TaMoRu4Rh2 (P4/mmm)

This crystal was built from TaNbRu4Rh2 (P4/mmm; itself made from TaRu3 by substitution) by replacing Nb by Mo.

Method
r2SCAN: meta-GGA DFT (our DFT code), gave the structure
PBEsol: plane-wave DFT (our DFT code), relaxed for itself

Computing times, on virtual CPUs of a shared AMD EPYC server
Method | k-points | One run
r2SCAN (our DFT code) | 7×7×9 | 44 s on 1 CPU
PBEsol (our DFT code) | 7×7×9 | 24 s on 1 CPU
LAK (VASP) | 7×7×9 | not given
HSE06 (our DFT code) | 6×6×7 | 49 s on 4 CPUs
HSE12s (our DFT code) | 6×6×7 | 62 s on 4 CPUs
One run is the wall time to compute the 8-atom cell from scratch, at fixed geometry with those k-points, plus any analysis of its bands, orbitals and charges, which differs between methods.

The resistivity is only the part that phonons cause in a perfect, ordered crystal, by the Boltzmann equation with harmonic phonons and no thermal expansion. In tests, half of 74 compounds measured 1.1 to 2 times r2SCAN's value, or 1.2 to 2.1 times PBEsol's, in part from their defects. A quarter measured more, carbides often several times as much, and a few about a third less than was computed. Spin-orbit coupling is left out, and can matter with Ta: in tests with Ta, W, Re, Ir and Pt, leaving it out put the resistivity 4 to 36% low. The mean over directions is the inverse of the mean conductivity, and is near a polycrystal's value.

Structure
Tetragonal, P4/mmm (No. 123), with a = 5.441 Å, c = 3.849 Å
Mo 1b (0, 0, 1/2)
Ru 4j (0.244, 0.244, 0)
Rh 2e (0, 1/2, 1/2)
Ta 1d (1/2, 1/2, 1/2)

Properties
Method | Formation energy (eV/atom) | Volume per atom (Å³) | Resistivity from phonons at 300 K (mean over directions), in μΩ cm | Bulk modulus (GPa)
r2SCAN | −0.227 | 14.24 | 15.4 | n/a
PBEsol | −0.217 | 14.04 | 14.2 | 309

It has no band gap in r2SCAN. It has none in HSE06 or HSE12s either.

Stability
At 0 K, r2SCAN finds no imaginary vibration in a supercell of 96 atoms.